Relaxed structures: FeSi

In FeSi, every Fe atom was replaced by Cr, Ni or Ru. Each began in the structure of FeSi, and the atoms and the lattice relaxed within its symmetry.

FeSi (P21/c), spin-polarized, relaxed in SOGGA (VASP):
{"group": "P2_1/c", "cell": {"a": 4.332, "b": 4.394, "c": 5.094, "beta": 118.57}, "sites": [["Fe", "4e", 0.1863, 0.645, 0.8979], ["Si", "4e", 0.3135, 0.147, 0.0863]]}

CrSi (P21/c), relaxed in r2SCAN (VASP):
{"group": "P2_1/c", "cell": {"a": 4.471, "b": 4.439, "c": 5.304, "beta": 117.23}, "sites": [["Cr", "4e", 0.1621, 0.6383, 0.8853], ["Si", "4e", 0.3412, 0.1423, 0.1]]}

CrSi (P21/c), relaxed in PBEsol (VASP):
{"group": "P2_1/c", "cell": {"a": 4.464, "b": 4.442, "c": 5.292, "beta": 117.38}, "sites": [["Cr", "4e", 0.1642, 0.6391, 0.8864], ["Si", "4e", 0.3373, 0.1427, 0.0983]]}

CrSi (P21/c), relaxed in SOGGA (VASP):
{"group": "P2_1/c", "cell": {"a": 4.458, "b": 4.432, "c": 5.273, "beta": 117.49}, "sites": [["Cr", "4e", 0.1635, 0.6395, 0.8863], ["Si", "4e", 0.3384, 0.1432, 0.0995]]}

NiSi (P21/c), relaxed in r2SCAN (VASP):
{"group": "P2_1/c", "cell": {"a": 4.237, "b": 4.262, "c": 5.704, "beta": 113.48}, "sites": [["Ni", "4e", 0.1807, 0.629, 0.8685], ["Si", "4e", 0.2826, 0.143, 0.0498]]}

NiSi (P21/c), relaxed in PBEsol (VASP):
{"group": "P2_1/c", "cell": {"a": 4.261, "b": 4.293, "c": 5.598, "beta": 115.35}, "sites": [["Ni", "4e", 0.1831, 0.6298, 0.8795], ["Si", "4e", 0.2945, 0.1417, 0.0651]]}

NiSi (P21/c), relaxed in SOGGA (VASP):
{"group": "P2_1/c", "cell": {"a": 4.269, "b": 4.331, "c": 5.455, "beta": 116.3}, "sites": [["Ni", "4e", 0.186, 0.633, 0.8899], ["Si", "4e", 0.3021, 0.141, 0.074]]}

RuSi (P21/c), relaxed in r2SCAN (VASP):
{"group": "P2_1/c", "cell": {"a": 4.584, "b": 4.633, "c": 5.418, "beta": 115.63}, "sites": [["Ru", "4e", 0.1913, 0.6471, 0.888], ["Si", "4e", 0.2991, 0.1513, 0.0611]]}

RuSi (P21/c), relaxed in PBEsol (VASP):
{"group": "P2_1/c", "cell": {"a": 4.599, "b": 4.633, "c": 5.379, "beta": 116.91}, "sites": [["Ru", "4e", 0.1908, 0.648, 0.8911], ["Si", "4e", 0.3059, 0.1519, 0.0702]]}

RuSi (P21/c), relaxed in SOGGA (VASP):
{"group": "P2_1/c", "cell": {"a": 4.601, "b": 4.626, "c": 5.35, "beta": 117.52}, "sites": [["Ru", "4e", 0.1902, 0.6485, 0.893], ["Si", "4e", 0.3099, 0.1519, 0.0749]]}

RuSi (P21/c), held on the lattice of FeSi, relaxed in r2SCAN (VASP):
{"group": "P2_1/c", "cell": {"a": 4.331, "b": 4.402, "c": 5.15, "beta": 118.19}, "sites": [["Ru", "4e", 0.1855, 0.6502, 0.8953], ["Si", "4e", 0.3206, 0.1495, 0.0862]]}

RuSi (P21/c), held on the lattice of FeSi, relaxed in PBEsol (VASP):
{"group": "P2_1/c", "cell": {"a": 4.34, "b": 4.402, "c": 5.114, "beta": 118.46}, "sites": [["Ru", "4e", 0.1851, 0.6503, 0.8961], ["Si", "4e", 0.3215, 0.1499, 0.087]]}

RuSi (P21/c), held on the lattice of FeSi, relaxed in SOGGA (VASP):
{"group": "P2_1/c", "cell": {"a": 4.333, "b": 4.393, "c": 5.094, "beta": 118.57}, "sites": [["Ru", "4e", 0.1843, 0.6502, 0.8963], ["Si", "4e", 0.3229, 0.1498, 0.0881]]}
